NiZnTe3O8 (C2)

The starting structure is Materials Project mp-1215818.

VASP relaxed the atoms and the lattice in PBE+U, with PBE PAW potentials (O, Ni_pv, Zn, Te), a 520 eV cutoff, Gaussian smearing of 0.05 eV, U = 6.2 eV on Ni d and 5×5×2 k-points along the computed cell's own vectors. r2SCAN was run once at that geometry, with no U, from the same starting spins. The spins are collinear and spin–orbit coupling is left out, so no moment has an orbital part. An atom's moment is the part within a sphere round it, so the atoms' moments needn't add up to the cell's. In a test, such moments on V to Ni lay typically 0.2 to 0.4 μB from measured ordered moments. In a test, a search of spin orders like the one below ended with antiparallel spins for three in four known antiferromagnets, and with parallel ones for seven in eight ferromagnets.

Computing times, on virtual CPUs of a shared Intel Xeon server
Method | k-points | Work | Runs | Total CPU time
PBE+U (VASP) | 5×5×2 | 1 cell of 26 atoms, relaxed | 5 | 4 h
r2SCAN (VASP) | 5×5×2 | 1 cell of 26 atoms, fixed geometry | 1 | 2.8 h
A total includes any relaxation, mostly from another method's geometry, and further runs for band edges, spin states, other properties or references, whose cells and meshes can differ.

The PBE+U formation energy is against the pure elements, each relaxed by the same method but with no U on Ni. It includes the fitted corrections of Wang et al. (2021) that the Materials Project uses: −0.687 eV for each O and −2.541 eV for each Ni. In a test on known compounds, such values lay typically 0.05 eV per atom from measured enthalpies, and over 0.18 in one case of ten. It doesn't show whether the crystal is stable against other compounds.

The crystal is monoclinic (C2). Its 26-atom cell in extended XYZ format, in Å:
26
Lattice="6.3375 -2.6526 -0.0045 6.3375 2.6526 -0.0045 -1.7945 0 11.6655" pbc="T T T"
O 2.587 0.003 2.639
O 8.293 0.003 9.018
O 9.244 -0.116 3.349
O 1.637 -0.116 8.308
O 7.166 0.39 1.234
O 3.715 0.39 10.423
O 4.602 -0.337 4.609
O 6.279 -0.337 7.047
O 7.092 0.721 4.493
O 3.788 0.721 7.163
O 4.683 -0.682 1.321
O 6.198 -0.682 10.336
O 1.698 0.734 5.219
O 9.182 0.734 6.438
O 10.026 -0.755 0.733
O 0.854 -0.755 10.923
Ni 2.662 -1.01 4.619
Ni 8.219 -1.01 7.037
Zn 9.085 1.043 1.108
Zn 1.795 1.043 10.549
Te 7.532 -1.004 3.617
Te 3.348 -1.004 8.04
Te 4.26 0.986 2.325
Te 6.62 0.986 9.331
Te 5.44 0.858 5.828
Te 6.338 -0.796 -0.005

Spin moments in μB, in the same order of atoms:
PBE+U: 0.02 −0.02 0.02 −0.02 0.00 0.00 0.02 −0.02 0.02 −0.02 0.00 0.00 0.00 0.00 0.00 0.00 1.80 −1.80 0.00 0.00 0.00 0.00 0.00 0.00 0.00 0.00
r2SCAN: 0.04 −0.04 0.03 −0.03 0.00 0.00 0.04 −0.04 0.04 −0.04 0.00 0.00 0.00 0.00 0.00 0.00 1.69 −1.69 0.00 0.00 0.00 0.00 0.00 0.00 0.00 0.00

Property | Method and value
Net spin moment of the 26-atom cell | PBE+U gives 0.00 μB, r2SCAN gives 0.00 μB
Formation energy | PBE+U gives −1.534 eV/atom
Volume | PBE+U gives 15.08 Å³ per atom

In PBE+U the state given has antiparallel spins that cancel, and a gap at the computed k-points. Its spins started with sizes of 3 μB on Ni. The crystal was first relaxed from a start with parallel spins, and one other pattern of signs was then tried at that geometry. That lay 2 meV per atom of Ni below the first state, so it was relaxed in its turn and is the one given. The first had parallel spins, with a net moment of 4.00 μB for this cell. So small a difference leaves the true order open. The relaxation kept the symmetry of the atoms and their starting spins. Any distortions of under 0.02 Å were then averaged out.